Relaxed structures: Ge7Si4C3

Biaxial strain was applied to Ge7Si4C3 in the (0001) plane. Positive strain is tensile. Indices refer to the conventional cell of the ordered crystal (R3m). The atoms and the rest of the lattice relaxed, so that the only stress is the imposed one.

Ge7Si4C3 (R3m), +0.8% biaxial strain in the (0001) plane, relaxed in r2SCAN (VASP):
{"group": "R3m", "cell": {"a": 3.67, "c": 62.75}, "sites": [["C", "3a", 0, 0, 0.3239], ["C", "3a", 0, 0, 0.4576], ["C", "3a", 0, 0, 0.7497], ["Ge", "3a", 0, 0, 0.0006], ["Ge", "3a", 0, 0, 0.1336], ["Ge", "3a", 0, 0, 0.1725], ["Ge", "3a", 0, 0, 0.426], ["Ge", "3a", 0, 0, 0.5739], ["Ge", "3a", 0, 0, 0.6125], ["Ge", "3a", 0, 0, 0.8549], ["Si", "3a", 0, 0, 0.0388], ["Si", "3a", 0, 0, 0.2939], ["Si", "3a", 0, 0, 0.7194], ["Si", "3a", 0, 0, 0.8927]]}

Ge7Si4C3 (R3m), +0.8% biaxial strain in the (0001) plane, relaxed in PBEsol (VASP):
{"group": "R3m", "cell": {"a": 3.649, "c": 62.861}, "sites": [["C", "3a", 0, 0, 0.3243], ["C", "3a", 0, 0, 0.4574], ["C", "3a", 0, 0, 0.7499], ["Ge", "3a", 0, 0, 0.0007], ["Ge", "3a", 0, 0, 0.1331], ["Ge", "3a", 0, 0, 0.172], ["Ge", "3a", 0, 0, 0.4258], ["Ge", "3a", 0, 0, 0.5741], ["Ge", "3a", 0, 0, 0.6125], ["Ge", "3a", 0, 0, 0.8549], ["Si", "3a", 0, 0, 0.0388], ["Si", "3a", 0, 0, 0.2943], ["Si", "3a", 0, 0, 0.7196], ["Si", "3a", 0, 0, 0.8926]]}

Ge7Si4C3 (R3m), +1.6% biaxial strain in the (0001) plane, relaxed in r2SCAN (VASP):
{"group": "R3m", "cell": {"a": 3.699, "c": 62.589}, "sites": [["C", "3a", 0, 0, 0.3239], ["C", "3a", 0, 0, 0.4576], ["C", "3a", 0, 0, 0.7497], ["Ge", "3a", 0, 0, 0.0006], ["Ge", "3a", 0, 0, 0.1336], ["Ge", "3a", 0, 0, 0.1727], ["Ge", "3a", 0, 0, 0.426], ["Ge", "3a", 0, 0, 0.5738], ["Ge", "3a", 0, 0, 0.6125], ["Ge", "3a", 0, 0, 0.8548], ["Si", "3a", 0, 0, 0.0389], ["Si", "3a", 0, 0, 0.2938], ["Si", "3a", 0, 0, 0.7193], ["Si", "3a", 0, 0, 0.8928]]}

Ge7Si4C3 (R3m), +1.6% biaxial strain in the (0001) plane, relaxed in PBEsol (VASP):
{"group": "R3m", "cell": {"a": 3.678, "c": 62.671}, "sites": [["C", "3a", 0, 0, 0.2501], ["C", "3a", 0, 0, 0.5425], ["C", "3a", 0, 0, 0.6758], ["Ge", "3a", 0, 0, 0.1452], ["Ge", "3a", 0, 0, 0.3874], ["Ge", "3a", 0, 0, 0.426], ["Ge", "3a", 0, 0, 0.5742], ["Ge", "3a", 0, 0, 0.8278], ["Ge", "3a", 0, 0, 0.8669], ["Ge", "3a", 0, 0, 0.9994], ["Si", "3a", 0, 0, 0.1074], ["Si", "3a", 0, 0, 0.2805], ["Si", "3a", 0, 0, 0.7058], ["Si", "3a", 0, 0, 0.9611]]}

Ge7Si4C3 (R3m), +2.4% biaxial strain in the (0001) plane, relaxed in r2SCAN (VASP):
{"group": "R3m", "cell": {"a": 3.728, "c": 62.432}, "sites": [["C", "3a", 0, 0, 0.2503], ["C", "3a", 0, 0, 0.5423], ["C", "3a", 0, 0, 0.6761], ["Ge", "3a", 0, 0, 0.1452], ["Ge", "3a", 0, 0, 0.3874], ["Ge", "3a", 0, 0, 0.4263], ["Ge", "3a", 0, 0, 0.574], ["Ge", "3a", 0, 0, 0.8271], ["Ge", "3a", 0, 0, 0.8663], ["Ge", "3a", 0, 0, 0.9994], ["Si", "3a", 0, 0, 0.1071], ["Si", "3a", 0, 0, 0.2808], ["Si", "3a", 0, 0, 0.7063], ["Si", "3a", 0, 0, 0.961]]}

Ge7Si4C3 (R3m), +2.4% biaxial strain in the (0001) plane, relaxed in PBEsol (VASP):
{"group": "R3m", "cell": {"a": 3.707, "c": 62.491}, "sites": [["C", "3a", 0, 0, 0.2501], ["C", "3a", 0, 0, 0.5424], ["C", "3a", 0, 0, 0.6758], ["Ge", "3a", 0, 0, 0.1453], ["Ge", "3a", 0, 0, 0.3874], ["Ge", "3a", 0, 0, 0.4262], ["Ge", "3a", 0, 0, 0.5741], ["Ge", "3a", 0, 0, 0.8276], ["Ge", "3a", 0, 0, 0.8668], ["Ge", "3a", 0, 0, 0.9994], ["Si", "3a", 0, 0, 0.1073], ["Si", "3a", 0, 0, 0.2806], ["Si", "3a", 0, 0, 0.7059], ["Si", "3a", 0, 0, 0.961]]}

Ge7Si4C3 (R3m), +2.4% biaxial strain in the (0001) plane, other dimensions held, relaxed in r2SCAN (VASP):
{"group": "R3m", "cell": {"a": 3.728, "c": 62.925}, "sites": [["C", "3a", 0, 0, 0.2504], ["C", "3a", 0, 0, 0.5424], ["C", "3a", 0, 0, 0.6762], ["Ge", "3a", 0, 0, 0.1452], ["Ge", "3a", 0, 0, 0.3874], ["Ge", "3a", 0, 0, 0.4262], ["Ge", "3a", 0, 0, 0.574], ["Ge", "3a", 0, 0, 0.8272], ["Ge", "3a", 0, 0, 0.8664], ["Ge", "3a", 0, 0, 0.9994], ["Si", "3a", 0, 0, 0.1071], ["Si", "3a", 0, 0, 0.2807], ["Si", "3a", 0, 0, 0.7062], ["Si", "3a", 0, 0, 0.961]]}

Ge7Si4C3 (R3m), +2.4% biaxial strain in the (0001) plane, other dimensions held, relaxed in PBEsol (VASP):
{"group": "R3m", "cell": {"a": 3.707, "c": 63.066}, "sites": [["C", "3a", 0, 0, 0.2502], ["C", "3a", 0, 0, 0.5426], ["C", "3a", 0, 0, 0.6759], ["Ge", "3a", 0, 0, 0.1452], ["Ge", "3a", 0, 0, 0.3874], ["Ge", "3a", 0, 0, 0.4261], ["Ge", "3a", 0, 0, 0.5741], ["Ge", "3a", 0, 0, 0.8277], ["Ge", "3a", 0, 0, 0.8668], ["Ge", "3a", 0, 0, 0.9994], ["Si", "3a", 0, 0, 0.1073], ["Si", "3a", 0, 0, 0.2805], ["Si", "3a", 0, 0, 0.7058], ["Si", "3a", 0, 0, 0.9611]]}
